Relaxed structures: Cd7Se5Te2

One point defect at a time was put into Cd7Se5Te2: Cd vacancy (site 7 of 7); Cd-on-Te antisite (site 2 of 2). The perfect cell has 42 atoms. Its lattice was held, and the atoms relaxed.

Cd7Se5Te2 (R3m), relaxed in r2SCAN+D3(BJ):
{"group": "R3m", "cell": {"a": 4.399, "c": 75.406}, "sites": [["Cd", "3a", 0, 0, 0.1428], ["Cd", "3a", 0, 0, 0.2865], ["Cd", "3a", 0, 0, 0.4304], ["Cd", "3a", 0, 0, 0.5741], ["Cd", "3a", 0, 0, 0.7117], ["Cd", "3a", 0, 0, 0.8555], ["Cd", "3a", 0, 0, 0.9991], ["Se", "3a", 0, 0, 0.0341], ["Se", "3a", 0, 0, 0.1779], ["Se", "3a", 0, 0, 0.3216], ["Se", "3a", 0, 0, 0.4653], ["Se", "3a", 0, 0, 0.6091], ["Te", "3a", 0, 0, 0.7491], ["Te", "3a", 0, 0, 0.8928]]}

A neutral Cd vacancy (site 7 of 7) in Cd7Se5Te2 (R3m), 42-atom cell, relaxed in r2SCAN:
41
Lattice="0 -7.6625 0 6.6359 3.8312 0 -2.212 1.2771 25.2705" pbc="T T T"
Cd 2.21 -3.83 0.066
Cd 0 -0.001 0.066
Cd 4.425 0.001 0.066
Se 2.161 -3.802 2.679
Se 0.001 -0.061 2.68
Se 4.477 0.03 2.68
Cd 4.425 -2.554 3.252
Cd 2.213 1.276 3.252
Te 0 -2.554 5.939
Te 4.425 -2.554 6.228
Te 2.213 1.276 6.228
Cd 0 -4.986 7.296
Cd 2.106 -1.339 7.296
Cd 4.529 2.494 7.296
Se 0.001 -5.101 9.965
Se 2.206 -1.281 9.965
Se 4.431 2.55 9.965
Cd 2.215 -3.833 10.779
Cd 0.001 0.003 10.779
Cd 4.422 -0.002 10.779
Se 2.214 -3.832 13.459
Se 0 0.003 13.459
Se 4.421 -0.001 13.459
Cd -0.001 -2.554 14.281
Cd 4.424 -2.554 14.29
Cd 2.212 1.277 14.29
Te -0.001 -2.554 17.136
Te 4.423 -2.554 17.142
Te 2.212 1.278 17.142
Cd -0.001 -5.106 18.301
Cd 2.21 -1.278 18.301
Cd 4.425 2.554 18.303
Se 0 -5.108 20.925
Se 2.211 -1.277 20.925
Se 4.424 2.554 20.927
Cd 2.211 -3.831 21.804
Cd 0 0.001 21.803
Cd 4.424 -0.001 21.803
Se 2.212 -3.831 24.433
Se 0 0 24.433
Se 4.423 0 24.433

A neutral Cd vacancy (site 7 of 7) in Cd7Se5Te2 (R3m), 42-atom cell, relaxed in PBEsol:
41
Lattice="0 -7.5956 0 6.578 3.7978 0 -2.1927 1.2659 25.0388" pbc="T T T"
Cd 2.193 -3.798 0.09
Cd 0 0.001 0.091
Cd 4.384 -0.001 0.091
Se 2.116 -3.753 2.686
Se 0.001 -0.092 2.686
Se 4.466 0.045 2.686
Cd 4.387 -2.532 3.222
Cd 2.194 1.265 3.222
Te 0 -2.532 5.822
Te 4.386 -2.532 6.159
Te 2.193 1.265 6.159
Cd 0 -4.93 7.202
Cd 2.077 -1.333 7.202
Cd 4.498 2.467 7.203
Se 0 -5.054 9.851
Se 2.184 -1.271 9.851
Se 4.394 2.527 9.851
Cd 2.197 -3.8 10.665
Cd 0 0.005 10.665
Cd 4.381 -0.003 10.665
Se 2.194 -3.799 13.328
Se 0 0.004 13.327
Se 4.382 -0.001 13.327
Cd -0.001 -2.531 14.148
Cd 4.385 -2.532 14.159
Cd 2.192 1.266 14.159
Te -0.001 -2.531 16.979
Te 4.385 -2.533 16.986
Te 2.193 1.267 16.986
Cd -0.001 -5.061 18.136
Cd 2.19 -1.267 18.136
Cd 4.387 2.531 18.141
Se 0 -5.064 20.742
Se 2.193 -1.266 20.742
Se 4.386 2.532 20.747
Cd 2.192 -3.797 21.617
Cd 0.002 0.001 21.616
Cd 4.386 -0.002 21.616
Se 2.193 -3.798 24.23
Se 0 0 24.229
Se 4.385 0 24.229

A neutral Cd-on-Te antisite (site 2 of 2) in Cd7Se5Te2 (R3m), 42-atom cell, relaxed in r2SCAN:
42
Lattice="0 -7.6625 0 6.6359 3.8312 0 -2.212 1.2771 25.2705" pbc="T T T"
Cd 1.971 -3.692 0.165
Se 6.274 -3.551 2.542
Se 4.001 0.174 2.542
Se 1.808 -3.598 2.897
Cd 5.978 1.657 3.481
Cd 1.836 -6.232 3.553
Cd 4.103 -2.305 3.553
Cd 0.435 -2.805 5.903
Te 4.911 -2.432 6.296
Te 2.35 0.794 6.296
Cd 4.666 2.414 6.41
Cd 0.884 -4.918 7.661
Cd 2.489 -2.137 7.661
Se 4.621 2.44 9.603
Se 0.239 -5.227 10.161
Se 2.435 -1.424 10.161
Cd 0.08 -0.206 10.738
Cd 4.643 0.034 10.738
Cd 2.565 -4.035 10.898
Se 0.11 -0.09 13.428
Se 4.557 -0.05 13.428
Se 2.372 -3.923 13.535
Cd 0.125 -2.626 14.308
Cd 4.577 -2.597 14.304
Cd 2.326 1.167 14.304
Te 4.412 -2.53 17.145
Te 2.186 1.276 17.145
Te -0.013 -2.547 17.153
Cd 4.392 2.573 18.242
Cd -0.021 -5.095 18.28
Cd 2.19 -1.265 18.28
Se -0.118 -5.056 20.936
Se 2.108 -1.2 20.936
Se 4.282 2.636 20.905
Cd 2.065 -3.746 21.771
Cd -0.134 0.039 21.751
Cd 4.323 0.097 21.751
Se 1.948 -3.678 24.445
Se -0.234 0.083 24.422
Se 4.236 0.162 24.422
Cd 4.199 -2.413 25.164
Cd 1.977 1.402 25.164

A neutral Cd-on-Te antisite (site 2 of 2) in Cd7Se5Te2 (R3m), 42-atom cell, relaxed in PBEsol:
42
Lattice="0 -7.5956 0 6.578 3.7978 0 -2.1927 1.2659 25.0388" pbc="T T T"
Cd 1.94 -3.652 0.185
Se 6.208 -3.502 2.533
Se 3.944 0.173 2.533
Se 1.767 -3.552 2.917
Cd 5.874 1.673 3.461
Cd 1.811 -6.169 3.552
Cd 4.055 -2.281 3.552
Cd 0.495 -2.817 5.791
Te 4.92 -2.425 6.252
Te 2.368 0.75 6.252
Cd 4.687 2.358 6.434
Cd 0.869 -4.908 7.565
Cd 2.493 -2.096 7.565
Se 4.584 2.417 9.479
Se 0.233 -5.18 10.054
Se 2.41 -1.41 10.054
Cd 0.078 -0.204 10.626
Cd 4.601 0.035 10.626
Cd 2.537 -3.997 10.768
Se 0.108 -0.088 13.291
Se 4.516 -0.049 13.291
Se 2.352 -3.89 13.391
Cd 0.125 -2.604 14.167
Cd 4.534 -2.576 14.166
Cd 2.305 1.159 14.166
Te -0.014 -2.524 16.986
Te 4.371 -2.506 16.979
Te 2.164 1.266 16.979
Cd -0.023 -5.049 18.11
Cd 2.169 -1.253 18.11
Cd 4.352 2.552 18.07
Se -0.12 -5.011 20.743
Se 2.087 -1.188 20.743
Se 4.24 2.616 20.711
Cd 2.043 -3.711 21.578
Cd -0.136 0.039 21.555
Cd 4.283 0.099 21.555
Se 1.918 -3.639 24.234
Se -0.239 0.085 24.208
Se 4.192 0.165 24.208
Cd 4.154 -2.39 24.942
Cd 1.954 1.396 24.942

A neutral Cd-on-Te antisite (site 2 of 2) in Cd7Se5Te2 (R3m), 42-atom cell, relaxed in r2SCAN+D3(BJ):
42
Lattice="0 -7.6195 0 6.5987 3.8098 0 -2.1996 1.2699 25.1355" pbc="T T T"
Cd 1.944 -3.662 0.22
Se 6.216 -3.501 2.527
Se 3.94 0.177 2.527
Se 1.772 -3.563 2.952
Cd 5.852 1.701 3.484
Cd 1.801 -6.199 3.578
Cd 4.069 -2.27 3.578
Cd 0.496 -2.826 5.782
Te 4.922 -2.427 6.287
Te 2.363 0.761 6.287
Cd 4.708 2.362 6.415
Cd 0.876 -4.89 7.596
Cd 2.474 -2.123 7.596
Se 4.615 2.415 9.506
Se 0.253 -5.203 10.095
Se 2.433 -1.427 10.095
Cd 0.094 -0.213 10.656
Cd 4.63 0.025 10.656
Cd 2.572 -4.025 10.818
Se 0.113 -0.096 13.336
Se 4.539 -0.05 13.336
Se 2.37 -3.908 13.447
Cd 0.135 -2.618 14.218
Cd 4.56 -2.583 14.215
Cd 2.317 1.152 14.215
Te 4.386 -2.512 17.042
Te 2.169 1.268 17.042
Te -0.013 -2.532 17.052
Cd 4.364 2.56 18.139
Cd -0.022 -5.065 18.187
Cd 2.176 -1.258 18.187
Se -0.123 -5.029 20.831
Se 2.094 -1.188 20.831
Se 4.246 2.629 20.793
Cd -0.141 0.035 21.642
Cd 4.299 0.105 21.642
Cd 2.044 -3.72 21.669
Se 1.915 -3.645 24.333
Se -0.245 0.077 24.303
Se 4.21 0.174 24.303
Cd 4.165 -2.393 25.027
Cd 1.956 1.399 25.027
